Crystal record: PdSiF6 (R-3m)

PdSiF6 was built from PdPbF6 (R-3m) by replacing Pb by Si.

Method
The geometry is from PBEsol (our DFT code, 420 eV cutoff) under symmetry constraints. Values from the machine-learned potential PET-MAD-S 1.6 and MS0 (VASP) follow a separate relaxation.

Computing times, on virtual CPUs of a shared AMD EPYC server
Method | k-points | One run
PBEsol (our DFT code) | 8×8×8 | 33 s on 1 CPU
MS0 (VASP) | 8×8×8 | not given
PET-MAD-S 1.6 | n/a | under 1 s on 1 CPU
One run is the wall time to compute the 8-atom cell from scratch, at fixed geometry with those k-points, plus any analysis of its bands, orbitals and charges, which differs between methods.

An atom moved by 1.1 Å as the cell relaxed, so its bonds may not be those that it was built with. The cell's proportions changed by 85% as it relaxed. A machine-learned potential finds that this structure, once disturbed, distorts and gains at least 15 meV per atom. Relaxed with PBEsol (VASP) in place of PBEsol (our DFT code), this cell has proportions that differ by 8%, so its geometry is uncertain. MS0 is the first meta-GGA “made simple”. The density of states is a broadened average over interpolated bands, and can be 20% or more from the value at the Fermi level itself.

Structure
The crystal is trigonal (R-3m). Its primitive cell in fractional coordinates:
a, b, c = 6.411, 6.411, 6.411 Å; α, β, γ = 112.16°, 112.16°, 112.16°
F 0.8877 0.6653 0.8877
F 0.1123 0.3347 0.1123
F 0.8877 0.8877 0.6653
F 0.1123 0.1123 0.3347
F 0.6653 0.8877 0.8877
F 0.3347 0.1123 0.1123
Pd 0.5 0.5 0.5
Si 0 0 0

Properties
Method | Formation energy (eV/atom) | Volume per atom (Å³) | Density of states at E_F (states/eV per atom) | Highest phonon at Γ (cm⁻¹)
PBEsol | −2.168 | 22.48 | 1.39 | 730
PET-MAD-S 1.6 | −2.366 | 22.74 | n/a | 756
MS0 | −2.079 | 18.54 | 1.38 | n/a

It has no band gap in PBEsol, and the states at the Fermi level are mainly Pd d and F p. In VASP, PBEsol gives a volume per atom of 19.16 Å³. r2SCAN in the program GPAW has no result, as its relaxation didn't settle in 14 steps. The hybrid HSE06 in our DFT code has no result, as its electronic state failed the program's own checks.

Stability
At 0 K, PBEsol finds it unstable, with imaginary vibration at the zone centre (down to 191i cm⁻¹).